Tetragonal Cs2Tl2BrCl5 from first principles

The starting structure is that of CsTlCl3 (Fm-3m), with 1/6 of the Cl replaced by Br in one ordered arrangement.

Structure relaxed by PBEsol in the program VASP. Also run on that structure: the hybrid HSE06@PBE (GPAW). Relaxed separately: the machine-learned potential PET-OMAD-S.

Computing times, on virtual CPUs of a shared server
Method | k-points | One run
PBEsol (VASP) | 4×4×4 | not given
r2SCAN (VASP) | 4×4×4 | not given
HSE06@PBE (GPAW) | 2×2×2 | 90 s on 2 CPUs
PET-OMAD-S | n/a | under 1 s on 1 CPU
One run is the wall time to compute the 10-atom cell from scratch, at fixed geometry with those k-points, plus any analysis of its bands, orbitals and charges, which differs between methods.

A machine-learned potential finds that this structure, once disturbed, distorts and gains at least 6 meV per atom. Spin-orbit coupling is left out of the properties listed below, though the crystal holds Tl. The formation energy's elemental references include the Br2 molecule.

data_Cs2Tl2BrCl5
_symmetry_space_group_name_H-M 'I4mm'
_symmetry_Int_Tables_number 107
_cell_length_a 7.815
_cell_length_b 7.815
_cell_length_c 11.315
_cell_angle_alpha 90
_cell_angle_beta 90
_cell_angle_gamma 90
loop_
_atom_site_label
_atom_site_fract_x
_atom_site_fract_y
_atom_site_fract_z
Cl1 0.2641 0.2641 0.4898
Cl2 0 0 0.7633
Br1 0 0 0.2359
Cs1 0 0.5 0.2694
Tl1 0 0 0.5079
Tl2 0 0 0.9948

Property | Method and value
Band gap (eV) | PBEsol gives 0.64, HSE06@PBE gives 1.26
Formation energy (eV/atom) | PBEsol gives −1.337, PET-OMAD-S gives −1.332
Volume per atom (Å³) | PBEsol gives 34.55, PET-OMAD-S gives 34.50
Harmonic-mean electron mass (m_e) | PBEsol gives 0.259
Harmonic-mean hole mass (m_e) | PBEsol gives 0.54

In PBEsol the gap is indirect; the valence edge is mainly Cl p, Tl s and Br p; the conduction edge is mainly Tl s and Cl p.

At 0 K, PBEsol finds it unstable, with imaginary vibration at the zone centre (down to 29i cm⁻¹).